Relaxed structures: FePdCu2

A uniaxial stress strained FePdCu2 along [100]. Positive strain is tensile. The atoms and the rest of the lattice relaxed, so that the only stress is the imposed one.

FePdCu2 (P4mm), -2% uniaxial strain along [100], spin-polarized, relaxed in r2SCAN:
{"group": "Pmm2", "cell": {"a": 2.623, "b": 2.674, "c": 7.159}, "sites": [["Cu", "1a", 0, 0, 0.5055], ["Cu", "1d", 0.5, 0.5, 0.7369], ["Fe", "1a", 0, 0, 0.9816], ["Pd", "1d", 0.5, 0.5, 0.2445]]}

FePdCu2 (P4mm), -2% uniaxial strain along [100], spin-polarized, relaxed in PBEsol:
{"group": "Pmm2", "cell": {"a": 2.581, "b": 2.628, "c": 7.172}, "sites": [["Cu", "1a", 0, 0, 0.5048], ["Cu", "1d", 0.5, 0.5, 0.7405], ["Fe", "1a", 0, 0, 0.9814], ["Pd", "1d", 0.5, 0.5, 0.2418]]}

FePdCu2 (P4mm), -1% uniaxial strain along [100], spin-polarized, relaxed in r2SCAN:
{"group": "Pmm2", "cell": {"a": 2.65, "b": 2.676, "c": 7.102}, "sites": [["Cu", "1a", 0, 0, 0.5057], ["Cu", "1d", 0.5, 0.5, 0.7366], ["Fe", "1a", 0, 0, 0.9815], ["Pd", "1d", 0.5, 0.5, 0.2447]]}

FePdCu2 (P4mm), -1% uniaxial strain along [100], spin-polarized, relaxed in PBEsol:
{"group": "Pmm2", "cell": {"a": 2.608, "b": 2.631, "c": 7.115}, "sites": [["Cu", "1a", 0, 0, 0.5051], ["Cu", "1d", 0.5, 0.5, 0.7403], ["Fe", "1a", 0, 0, 0.9812], ["Pd", "1d", 0.5, 0.5, 0.2419]]}

FePdCu2 (P4mm), +1% uniaxial strain along [100], spin-polarized, relaxed in r2SCAN:
{"group": "Pmm2", "cell": {"a": 2.679, "b": 2.703, "c": 6.988}, "sites": [["Cu", "1a", 0, 0, 0.4936], ["Cu", "1d", 0.5, 0.5, 0.264], ["Fe", "1a", 0, 0, 0.019], ["Pd", "1d", 0.5, 0.5, 0.7549]]}

FePdCu2 (P4mm), +1% uniaxial strain along [100], spin-polarized, relaxed in PBEsol:
{"group": "Pmm2", "cell": {"a": 2.638, "b": 2.66, "c": 6.996}, "sites": [["Cu", "1a", 0, 0, 0.4943], ["Cu", "1d", 0.5, 0.5, 0.2601], ["Fe", "1a", 0, 0, 0.0192], ["Pd", "1d", 0.5, 0.5, 0.758]]}

FePdCu2 (P4mm), +2% uniaxial strain along [100], spin-polarized, relaxed in r2SCAN:
{"group": "Pmm2", "cell": {"a": 2.683, "b": 2.73, "c": 6.924}, "sites": [["Cu", "1a", 0, 0, 0.4932], ["Cu", "1d", 0.5, 0.5, 0.2642], ["Fe", "1a", 0, 0, 0.0192], ["Pd", "1d", 0.5, 0.5, 0.7548]]}

FePdCu2 (P4mm), +2% uniaxial strain along [100], spin-polarized, relaxed in PBEsol:
{"group": "Pmm2", "cell": {"a": 2.642, "b": 2.687, "c": 6.934}, "sites": [["Cu", "1a", 0, 0, 0.4939], ["Cu", "1d", 0.5, 0.5, 0.2604], ["Fe", "1a", 0, 0, 0.0193], ["Pd", "1d", 0.5, 0.5, 0.7579]]}

FePdCu2 (P4mm), +2% uniaxial strain along [100], spin-polarized, relaxed in HSE06:
{"group": "Pmm2", "cell": {"a": 2.708, "b": 2.761, "c": 7.115}, "sites": [["Cu", "1a", 0, 0, 0.4975], ["Cu", "1d", 0.5, 0.5, 0.2676], ["Fe", "1a", 0, 0, 0.0134], ["Pd", "1d", 0.5, 0.5, 0.753]]}

FePdCu2 (P4mm), +2% uniaxial strain along [100], other dimensions held, spin-polarized, relaxed in r2SCAN:
{"group": "Pmm2", "cell": {"a": 2.677, "b": 2.73, "c": 7.046}, "sites": [["Cu", "1a", 0, 0, 0.494], ["Cu", "1d", 0.5, 0.5, 0.2639], ["Fe", "1a", 0, 0, 0.0184], ["Pd", "1d", 0.5, 0.5, 0.7551]]}

FePdCu2 (P4mm), +2% uniaxial strain along [100], other dimensions held, spin-polarized, relaxed in PBEsol:
{"group": "Pmm2", "cell": {"a": 2.634, "b": 2.687, "c": 7.056}, "sites": [["Cu", "1a", 0, 0, 0.4947], ["Cu", "1d", 0.5, 0.5, 0.26], ["Fe", "1a", 0, 0, 0.0186], ["Pd", "1d", 0.5, 0.5, 0.7582]]}
